Computed properties of HfGeN2O (Cc)

The starting structure is that of Ge2N2O (Cmc2_1), with half of the Ge replaced by Hf in one ordered arrangement.

Method
PBE: plane-wave DFT (VASP), gave the structure
SevenNet-l3i5: machine-learned potential, relaxed for itself

Computing times, on virtual CPUs of a shared server
Method | k-points | One run
PBE (VASP) | 5×5×5 | 3.7 min on 1 CPU
TPSS (VASP) | 5×5×5 | 5.8 min on 2 CPUs
SevenNet-l3i5 | n/a | under 1 s on 1 CPU
One run is the wall time to compute the 10-atom cell from scratch, at fixed geometry with those k-points, plus any analysis of its bands, orbitals and charges, which differs between methods.

Structure
The crystal is monoclinic (Cc). Its primitive cell in POSCAR format:
HfGeN2O
1.0
5.1354 -3.115 0.0153
5.1354 3.115 0.0153
0.0159 0 5.461
N O Ge Hf
4 2 2 2
Direct
0.6438 0.9017 0.7551
0.322 0.1183 0.3039
0.9017 0.6438 0.2551
0.1183 0.322 0.8039
0.2061 0.8093 0.6683
0.8093 0.2061 0.1683
0.0323 0.3214 0.1295
0.3214 0.0323 0.6295
0.9863 0.6588 0.6152
0.6588 0.9863 0.1152

Hf has 3 N at 2.04 to 2.07 and 1 O at 1.94 Å; Ge has 3 N at 1.85 to 1.86 and 1 O at 1.78 Å.

Stability
At 0 K, PBE finds no imaginary vibration at the zone centre.

Properties
Property | Method and value
Band gap (eV) | PBE gives 3.34
Formation energy (eV/atom) | PBE gives −1.278, SevenNet-l3i5 gives −1.298
Volume per atom (Å³) | PBE gives 17.47, SevenNet-l3i5 gives 17.59
Mean static permittivity | PBE gives 7.5
Bulk modulus (GPa) | PBE gives 91
Harmonic-mean electron mass (m_e) | PBE gives 0.683
Long-wavelength refractive index | PBE gives 2.03
Shear modulus (GPa) | PBE gives 33
Debye temperature from elasticity (K) | PBE gives 311
Highest TO phonon at Γ (cm⁻¹) | PBE gives 855

In PBE the gap is direct; the valence edge is mainly N p.